Relaxed structures: Hf2Zr4C3N3

Biaxial strain was applied to Hf2Zr4C3N3 in the (100) plane. Positive strain is tensile. Indices refer to the conventional cell of the ordered crystal (C2/m). The atoms and the rest of the lattice relaxed, so that the only stress is the imposed one.

Hf2Zr4C3N3 (C2/m), -2.4% biaxial strain in the (100) plane, relaxed in PBE (VASP):
{"group": "C2/m", "cell": {"a": 10.477, "b": 4.518, "c": 6.406, "beta": 107.77}, "sites": [["C", "2b", 0, 0.5, 0], ["C", "4i", 0.1692, 0, 0.829], ["Hf", "4i", 0.1668, 0.5, 0.3298], ["N", "2d", 0, 0.5, 0.5], ["N", "4i", 0.1674, 0, 0.3399], ["Zr", "2a", 0, 0, 0], ["Zr", "2c", 0, 0, 0.5], ["Zr", "4i", 0.1664, 0.5, 0.8345]]}

Hf2Zr4C3N3 (C2/m), -1.2% biaxial strain in the (100) plane, relaxed in PBE (VASP):
{"group": "C2/m", "cell": {"a": 10.419, "b": 4.573, "c": 6.484, "beta": 108.09}, "sites": [["C", "2b", 0, 0.5, 0], ["C", "4i", 0.169, 0, 0.8289], ["Hf", "4i", 0.1668, 0.5, 0.3296], ["N", "2d", 0, 0.5, 0.5], ["N", "4i", 0.1676, 0, 0.3401], ["Zr", "2a", 0, 0, 0], ["Zr", "2c", 0, 0, 0.5], ["Zr", "4i", 0.1663, 0.5, 0.8347]]}

Hf2Zr4C3N3 (C2/m), +1.2% biaxial strain in the (100) plane, relaxed in PBE (VASP):
{"group": "C2/m", "cell": {"a": 10.321, "b": 4.684, "c": 6.642, "beta": 108.69}, "sites": [["C", "2b", 0, 0.5, 0], ["C", "4i", 0.1686, 0, 0.8286], ["Hf", "4i", 0.1667, 0.5, 0.3292], ["N", "2d", 0, 0.5, 0.5], ["N", "4i", 0.1681, 0, 0.3408], ["Zr", "2a", 0, 0, 0], ["Zr", "2c", 0, 0, 0.5], ["Zr", "4i", 0.1663, 0.5, 0.8352]]}

Hf2Zr4C3N3 (C2/m), +2.4% biaxial strain in the (100) plane, relaxed in PBE (VASP):
{"group": "C2/m", "cell": {"a": 10.279, "b": 4.74, "c": 6.721, "beta": 108.98}, "sites": [["C", "2b", 0, 0.5, 0], ["C", "4i", 0.1684, 0, 0.8284], ["Hf", "4i", 0.1667, 0.5, 0.329], ["N", "2d", 0, 0.5, 0.5], ["N", "4i", 0.1684, 0, 0.3412], ["Zr", "2a", 0, 0, 0], ["Zr", "2c", 0, 0, 0.5], ["Zr", "4i", 0.1664, 0.5, 0.8354]]}

Hf2Zr4C3N3 (C2/m), +2.4% biaxial strain in the (100) plane, other dimensions held, relaxed in PBE (VASP):
{"group": "C2/m", "cell": {"a": 10.392, "b": 4.74, "c": 6.721, "beta": 108.8}, "sites": [["C", "2b", 0, 0.5, 0], ["C", "4i", 0.1686, 0, 0.8283], ["Hf", "4i", 0.167, 0.5, 0.3286], ["N", "2d", 0, 0.5, 0.5], ["N", "4i", 0.1682, 0, 0.3413], ["Zr", "2a", 0, 0, 0], ["Zr", "2c", 0, 0, 0.5], ["Zr", "4i", 0.1661, 0.5, 0.8356]]}
